Relaxed structures: HfTi2NiSi4

Hydrostatic pressure was applied to HfTi2NiSi4. The atoms and the lattice relaxed at each pressure.

HfTi2NiSi4 (Pm), at 5 GPa, relaxed in PBEsol (Quantum ESPRESSO):
{"group": "Pm", "cell": {"a": 4.931, "b": 3.752, "c": 6.271, "beta": 101.25}, "sites": [["Hf", "1a", 0.7317, 0, 0.6825], ["Ni", "1b", 0.0423, 0.5, 0.9112], ["Si", "1a", 0.2163, 0, 0.5376], ["Si", "1a", 0.2875, 0, 0.996], ["Si", "1b", 0.5747, 0.5, 0.9398], ["Si", "1b", 0.9175, 0.5, 0.4579], ["Ti", "1a", 0.8408, 0, 0.1756], ["Ti", "1b", 0.3892, 0.5, 0.2994]]}

HfTi2NiSi4 (Pm), at 10 GPa, relaxed in PBEsol (Quantum ESPRESSO) (doubtful):
{"group": "Pm", "cell": {"a": 4.938, "b": 3.805, "c": 5.987, "beta": 102.54}, "sites": [["Hf", "1a", 0.7389, 0, 0.6803], ["Ni", "1b", 0.0418, 0.5, 0.9083], ["Si", "1a", 0.2211, 0, 0.5437], ["Si", "1a", 0.2832, 0, 0.9978], ["Si", "1b", 0.5638, 0.5, 0.9288], ["Si", "1b", 0.9257, 0.5, 0.4593], ["Ti", "1a", 0.8315, 0, 0.1738], ["Ti", "1b", 0.3939, 0.5, 0.308]]}

HfTi2NiSi4 (Pm), at 15 GPa, relaxed in PBEsol (Quantum ESPRESSO) (doubtful):
{"group": "Pm", "cell": {"a": 4.93, "b": 3.821, "c": 5.822, "beta": 103.37}, "sites": [["Hf", "1a", 0.7442, 0, 0.6776], ["Ni", "1b", 0.0395, 0.5, 0.9123], ["Si", "1a", 0.2248, 0, 0.5466], ["Si", "1a", 0.281, 0, 0.0002], ["Si", "1b", 0.5541, 0.5, 0.9175], ["Si", "1b", 0.9317, 0.5, 0.4587], ["Ti", "1a", 0.8255, 0, 0.1723], ["Ti", "1b", 0.3991, 0.5, 0.3147]]}

HfTi2NiSi4 (Pm), at 20 GPa, relaxed in PBEsol (Quantum ESPRESSO) (doubtful):
{"group": "Pm", "cell": {"a": 4.916, "b": 3.832, "c": 5.685, "beta": 103.99}, "sites": [["Hf", "1a", 0.7486, 0, 0.6754], ["Ni", "1b", 0.0371, 0.5, 0.917], ["Si", "1a", 0.228, 0, 0.5486], ["Si", "1a", 0.2794, 0, 0.0028], ["Si", "1b", 0.5451, 0.5, 0.9062], ["Si", "1b", 0.9372, 0.5, 0.4581], ["Ti", "1a", 0.8209, 0, 0.1713], ["Ti", "1b", 0.4037, 0.5, 0.3206]]}
